Relaxed structures: W2S3Se

In W2S3Se, a fraction x of the W atoms was replaced by Re. Every composition used one cell of 12 atoms with 4 of these sites, and the atoms and the lattice relaxed.

Re2S3Se (P3m1), relaxed in PBE+D3(BJ):
{"group": "P3m1", "cell": {"a": 3.129, "c": 12.238}, "sites": [["Re", "1a", 0, 0, 0.753], ["Re", "1c", "2/3", "1/3", 0.2389], ["S", "1a", 0, 0, 0.115], ["S", "1c", "2/3", "1/3", 0.6227], ["S", "1c", "2/3", "1/3", 0.8808], ["Se", "1a", 0, 0, 0.3896]]}
